Relaxed structures: Ag2HgSnSe2Te2

In Ag2HgSnSe2Te2, every Hg atom was replaced by Mg or Cd. Each began in the structure of Ag2HgSnSe2Te2, and the atoms and the lattice relaxed within its symmetry.

Ag2HgSnSe2Te2 (C2), relaxed in PBEsol (VASP):
{"group": "C2", "cell": {"a": 13.8, "b": 6.22, "c": 6.216, "beta": 115.96}, "sites": [["Ag", "4c", 0.25, 0.9897, 0.2796], ["Hg", "2a", 0, 0.5075, 0], ["Se", "4c", 0.1244, 0.2478, 0.3718], ["Sn", "2b", 0, 0.0251, 0.5], ["Te", "4c", 0.1361, 0.7596, 0.8726]]}

Ag2HgSnSe2Te2 (C2), relaxed in optPBE-vdW (VASP):
{"group": "C2", "cell": {"a": 14.147, "b": 6.375, "c": 6.365, "beta": 115.78}, "sites": [["Ag", "4c", 0.2498, 0.9813, 0.2834], ["Hg", "2a", 0, 0.5214, 0], ["Se", "4c", 0.1214, 0.2453, 0.3659], ["Sn", "2b", 0, 0.0276, 0.5], ["Te", "4c", 0.1366, 0.7623, 0.8657]]}

Ag2HgSnSe2Te2 (C2), relaxed in r2SCANh (VASP):
{"group": "C2", "cell": {"a": 14.045, "b": 6.246, "c": 6.191, "beta": 115.33}, "sites": [["Ag", "4c", 0.2497, 0.4875, 0.7165], ["Hg", "2a", 0, 0.5143, 0], ["Se", "4c", 0.1193, 0.2445, 0.3683], ["Sn", "2b", 0, 0.0242, 0.5], ["Te", "4c", 0.1333, 0.7621, 0.8668]]}

Ag2HgSnSe2Te2 (C2), relaxed in HSE06 (VASP):
{"group": "C2", "cell": {"a": 14.129, "b": 6.252, "c": 6.221, "beta": 115.37}, "sites": [["Ag", "4c", 0.2498, 0.4938, 0.7199], ["Hg", "2a", 0, 0.505, 0], ["Se", "4c", 0.1193, 0.2445, 0.3732], ["Sn", "2b", 0, 0.0211, 0.5], ["Te", "4c", 0.1314, 0.762, 0.8686]]}

Ag2HgSnSe2Te2 (C2), relaxed in LDA (SIESTA):
{"group": "C2", "cell": {"a": 13.728, "b": 6.148, "c": 6.182, "beta": 115.91}, "sites": [["Ag", "4c", 0.247, 0.9747, 0.2855], ["Hg", "2a", 0, 0.5278, 0], ["Se", "4c", 0.1219, 0.2515, 0.3565], ["Sn", "2b", 0, 0.0318, 0.5], ["Te", "4c", 0.139, 0.7574, 0.8646]]}

Ag2MgSnSe2Te2 (C2), relaxed in PBEsol (VASP):
{"group": "C2", "cell": {"a": 13.816, "b": 6.176, "c": 6.174, "beta": 116.01}, "sites": [["Ag", "4c", 0.2495, 0.0006, 0.2761], ["Mg", "2a", 0, 0.4825, 0], ["Se", "4c", 0.1229, 0.2535, 0.3735], ["Sn", "2b", 0, 0.0217, 0.5], ["Te", "4c", 0.1321, 0.7572, 0.8776]]}

Ag2MgSnSe2Te2 (C2), relaxed in optPBE-vdW (VASP):
{"group": "C2", "cell": {"a": 14.29, "b": 6.262, "c": 6.254, "beta": 115.56}, "sites": [["Ag", "4c", 0.2491, 0.0018, 0.277], ["Mg", "2a", 0, 0.4832, 0], ["Se", "4c", 0.1191, 0.255, 0.3689], ["Sn", "2b", 0, 0.02, 0.5], ["Te", "4c", 0.1297, 0.755, 0.8771]]}

Ag2MgSnSe2Te2 (C2), relaxed in HSE06 (VASP):
{"group": "C2", "cell": {"a": 14.141, "b": 6.189, "c": 6.176, "beta": 115.46}, "sites": [["Ag", "4c", 0.2493, 0.0051, 0.2761], ["Mg", "2a", 0, 0.4794, 0], ["Se", "4c", 0.1175, 0.2517, 0.3729], ["Sn", "2b", 0, 0.018, 0.5], ["Te", "4c", 0.1276, 0.7579, 0.8747]]}

Ag2CdSnSe2Te2 (C2), relaxed in PBEsol (VASP):
{"group": "C2", "cell": {"a": 13.842, "b": 6.196, "c": 6.196, "beta": 115.84}, "sites": [["Ag", "4c", 0.2496, 0.9955, 0.277], ["Cd", "2a", 0, 0.4941, 0], ["Se", "4c", 0.1244, 0.2501, 0.3749], ["Sn", "2b", 0, 0.023, 0.5], ["Te", "4c", 0.1341, 0.7592, 0.8749]]}

Ag2CdSnSe2Te2 (C2), relaxed in optPBE-vdW (VASP):
{"group": "C2", "cell": {"a": 14.241, "b": 6.333, "c": 6.328, "beta": 115.57}, "sites": [["Ag", "4c", 0.2493, 0.9929, 0.2781], ["Cd", "2a", 0, 0.4981, 0], ["Se", "4c", 0.1219, 0.2492, 0.3724], ["Sn", "2b", 0, 0.0233, 0.5], ["Te", "4c", 0.1331, 0.7606, 0.871]]}

Ag2CdSnSe2Te2 (C2), relaxed in r2SCANh (VASP):
{"group": "C2", "cell": {"a": 14.087, "b": 6.222, "c": 6.198, "beta": 115.38}, "sites": [["Ag", "4c", 0.2496, 0.9985, 0.2783], ["Cd", "2a", 0, 0.4921, 0], ["Se", "4c", 0.1201, 0.2474, 0.3758], ["Sn", "2b", 0, 0.0199, 0.5], ["Te", "4c", 0.131, 0.7615, 0.8716]]}

Ag2CdSnSe2Te2 (C2), relaxed in HSE06 (VASP):
{"group": "C2", "cell": {"a": 14.145, "b": 6.239, "c": 6.229, "beta": 115.44}, "sites": [["Ag", "4c", 0.2495, 0.0006, 0.2764], ["Cd", "2a", 0, 0.4896, 0], ["Se", "4c", 0.1198, 0.2469, 0.3776], ["Sn", "2b", 0, 0.019, 0.5], ["Te", "4c", 0.1299, 0.7617, 0.8714]]}

Ag2CdSnSe2Te2 (C2), relaxed in LDA (SIESTA):
{"group": "C2", "cell": {"a": 13.796, "b": 6.155, "c": 6.15, "beta": 115.73}, "sites": [["Ag", "4c", 0.2496, 0.9901, 0.2825], ["Cd", "2a", 0, 0.5023, 0], ["Se", "4c", 0.1233, 0.252, 0.367], ["Sn", "2b", 0, 0.0245, 0.5], ["Te", "4c", 0.1356, 0.7578, 0.8739]]}
